Relaxed structures: SnSSe

In SnSSe, every Sn atom was replaced by Ti, V, Zr or Hf. Each began in the structure of SnSSe, and the atoms and the lattice relaxed within its symmetry.

SnSSe (P63mc), relaxed in LDA (VASP):
{"group": "P6_3mc", "cell": {"a": 3.721, "c": 11.513}, "sites": [["S", "2b", "1/3", "2/3", 0.6265], ["Se", "2a", 0, 0, 0.3613], ["Sn", "2b", "1/3", "2/3", 0.0003]]}

SnSSe (P63mc), relaxed in optB88-vdW (CP2K):
{"group": "P6_3mc", "cell": {"a": 3.845, "c": 11.901}, "sites": [["S", "2b", "1/3", "2/3", 0.6243], ["Se", "2a", 0, 0, 0.3638], ["Sn", "2b", "1/3", "2/3", 0]]}

TiSSe (P63mc), relaxed in rVV10 (our DFT code):
{"group": "P6_3mc", "cell": {"a": 3.505, "c": 12.044}, "sites": [["S", "2b", "1/3", "2/3", 0.6154], ["Se", "2a", 0, 0, 0.3684], ["Ti", "2b", "1/3", "2/3", 0.0043]]}

TiSSe (P63mc), relaxed in LDA (VASP):
{"group": "P6_3mc", "cell": {"a": 3.373, "c": 11.662}, "sites": [["S", "2b", "1/3", "2/3", 0.6195], ["Se", "2a", 0, 0, 0.3646], ["Ti", "2b", "1/3", "2/3", 0.0039]]}

TiSSe (P63mc), relaxed in HSE06+D3(BJ) (our DFT code):
{"group": "P6_3mc", "cell": {"a": 3.415, "c": 11.522}, "sites": [["S", "2b", "1/3", "2/3", 0.6193], ["Se", "2a", 0, 0, 0.3656], ["Ti", "2b", "1/3", "2/3", 0.0031]]}

VSSe (P63mc), spin-polarized, relaxed in r2SCAN+D3(BJ) (our DFT code):
{"group": "P6_3mc", "cell": {"a": 3.321, "c": 11.949}, "sites": [["S", "2b", "1/3", "2/3", 0.6158], ["Se", "2a", 0, 0, 0.369], ["V", "2b", "1/3", "2/3", 0.0033]]}

VSSe (P63mc), spin-polarized, relaxed in rVV10 (our DFT code):
{"group": "P6_3mc", "cell": {"a": 3.33, "c": 12.123}, "sites": [["S", "2b", "1/3", "2/3", 0.6172], ["Se", "2a", 0, 0, 0.3675], ["V", "2b", "1/3", "2/3", 0.0034]]}

VSSe (P63mc), spin-polarized, relaxed in LDA (VASP) (doubtful):
{"group": "P6_3mc", "cell": {"a": 3.176, "c": 11.701}, "sites": [["S", "2b", "1/3", "2/3", 0.6218], ["Se", "2a", 0, 0, 0.3637], ["V", "2b", "1/3", "2/3", 0.0026]]}

ZrSSe (P63mc), relaxed in LDA (VASP):
{"group": "P6_3mc", "cell": {"a": 3.654, "c": 11.852}, "sites": [["S", "2b", "1/3", "2/3", 0.6204], ["Se", "2a", 0, 0, 0.3648], ["Zr", "2b", "1/3", "2/3", 0.0029]]}

ZrSSe (P63mc), relaxed in HSE06+D3(BJ) (our DFT code):
{"group": "P6_3mc", "cell": {"a": 3.674, "c": 11.746}, "sites": [["S", "2b", "1/3", "2/3", 0.6211], ["Se", "2a", 0, 0, 0.3644], ["Zr", "2b", "1/3", "2/3", 0.0026]]}

HfSSe (P63mc), relaxed in r2SCAN+D3(BJ) (our DFT code):
{"group": "P6_3mc", "cell": {"a": 3.69, "c": 12.228}, "sites": [["Hf", "2b", "1/3", "2/3", 0.0021], ["S", "2b", "1/3", "2/3", 0.6152], ["Se", "2a", 0, 0, 0.3708]]}

HfSSe (P63mc), relaxed in rVV10 (our DFT code):
{"group": "P6_3mc", "cell": {"a": 3.73, "c": 12.197}, "sites": [["Hf", "2b", "1/3", "2/3", 0.0028], ["S", "2b", "1/3", "2/3", 0.6172], ["Se", "2a", 0, 0, 0.3681]]}

HfSSe (P63mc), relaxed in LDA (VASP):
{"group": "P6_3mc", "cell": {"a": 3.616, "c": 11.899}, "sites": [["Hf", "2b", "1/3", "2/3", 0.0026], ["S", "2b", "1/3", "2/3", 0.6191], ["Se", "2a", 0, 0, 0.3664]]}

HfSSe (P63mc), relaxed in HSE06+D3(BJ) (our DFT code):
{"group": "P6_3mc", "cell": {"a": 3.653, "c": 11.81}, "sites": [["Hf", "2b", "1/3", "2/3", 0.0022], ["S", "2b", "1/3", "2/3", 0.6203], ["Se", "2a", 0, 0, 0.3656]]}

HfSSe (P63mc), relaxed in optB88-vdW (CP2K):
{"group": "P6_3mc", "cell": {"a": 3.704, "c": 12.25}, "sites": [["Hf", "2b", "1/3", "2/3", 0.0026], ["S", "2b", "1/3", "2/3", 0.6159], ["Se", "2a", 0, 0, 0.3696]]}

TiSSe (P63mc), held on the lattice of SnSSe, relaxed in rVV10 (our DFT code):
{"group": "P6_3mc", "cell": {"a": 3.836, "c": 11.881}, "sites": [["S", "2b", "1/3", "2/3", 0.6046], ["Se", "2a", 0, 0, 0.3774], ["Ti", "2b", "1/3", "2/3", 0.0061]]}

TiSSe (P63mc), held on the lattice of SnSSe, relaxed in LDA (VASP):
{"group": "P6_3mc", "cell": {"a": 3.721, "c": 11.533}, "sites": [["S", "2b", "1/3", "2/3", 0.6064], ["Se", "2a", 0, 0, 0.376], ["Ti", "2b", "1/3", "2/3", 0.0057]]}

TiSSe (P63mc), held on the lattice of SnSSe, relaxed in HSE06+D3(BJ) (our DFT code):
{"group": "P6_3mc", "cell": {"a": 3.703, "c": 11.686}, "sites": [["S", "2b", "1/3", "2/3", 0.6077], ["Se", "2a", 0, 0, 0.3763], ["Ti", "2b", "1/3", "2/3", 0.0041]]}
